Relaxed structures: Ni3Al4

In Ni3Al4, every Ni atom was replaced by Co or Ir. Each began in the structure of Ni3Al4, and the atoms and the lattice relaxed within its symmetry.

Ir3Al4 (C2/m), held on the lattice of Ni3Al4, relaxed in PBE (doubtful: a control may not isolate what it is meant to, or may not be quite as described):
{"group": "C2/m", "cell": {"a": 11.443, "b": 3.883, "c": 4.787, "beta": 107.53}, "sites": [["Al", "4i", 0.1137, 0, 0.6249], ["Al", "4i", 0.1175, 0.5, 0.2292], ["Ir", "2a", 0, 0, 0], ["Ir", "4i", 0.2465, 0.5, 0.7752]]}
